Relaxed structures: IrCu3Al8

In IrCu3Al8, every Ir atom was replaced by Co, Ru or Rh. Each began in the structure of IrCu3Al8, and the atoms and the lattice relaxed within its symmetry.

IrCu3Al8 (C2), relaxed in PBEsol (VASP):
{"group": "C2", "cell": {"a": 7.66, "b": 6.025, "c": 7.875, "beta": 102.68}, "sites": [["Al", "4c", 0.0433, 0.781, 0.2096], ["Al", "4c", 0.0503, 0.2874, 0.7054], ["Al", "4c", 0.2028, 0.468, 0.0438], ["Al", "4c", 0.2035, 0.9651, 0.546], ["Cu", "2a", 0, 0.1218, 0], ["Cu", "4c", 0.2409, 0.1261, 0.2386], ["Ir", "2b", 0, 0.6233, 0.5]]}

CoCu3Al8 (C2), relaxed in PBEsol (VASP):
{"group": "C2", "cell": {"a": 7.586, "b": 5.947, "c": 7.744, "beta": 103.29}, "sites": [["Al", "4c", 0.0443, 0.7772, 0.2182], ["Al", "4c", 0.0467, 0.2937, 0.6976], ["Al", "4c", 0.2025, 0.4691, 0.0437], ["Al", "4c", 0.2064, 0.961, 0.5428], ["Co", "2b", 0, 0.626, 0.5], ["Cu", "2a", 0, 0.1195, 0], ["Cu", "4c", 0.2452, 0.1263, 0.247]]}

RuCu3Al8 (C2), relaxed in PBE (CP2K):
{"group": "C2", "cell": {"a": 7.741, "b": 6.115, "c": 7.882, "beta": 101.78}, "sites": [["Al", "4c", 0.0436, 0.7812, 0.2095], ["Al", "4c", 0.0485, 0.2926, 0.703], ["Al", "4c", 0.2034, 0.4662, 0.0445], ["Al", "4c", 0.2047, 0.9606, 0.5445], ["Cu", "2a", 0, 0.1221, 0], ["Cu", "4c", 0.2414, 0.1259, 0.2389], ["Ru", "2b", 0, 0.6248, 0.5]]}

RhCu3Al8 (C2), relaxed in PBEsol (VASP):
{"group": "C2", "cell": {"a": 7.662, "b": 6.01, "c": 7.84, "beta": 102.47}, "sites": [["Al", "4c", 0.0428, 0.7814, 0.2099], ["Al", "4c", 0.05, 0.2882, 0.7047], ["Al", "4c", 0.2029, 0.4676, 0.0438], ["Al", "4c", 0.2044, 0.9638, 0.5449], ["Cu", "2a", 0, 0.122, 0], ["Cu", "4c", 0.2413, 0.1261, 0.2404], ["Rh", "2b", 0, 0.624, 0.5]]}
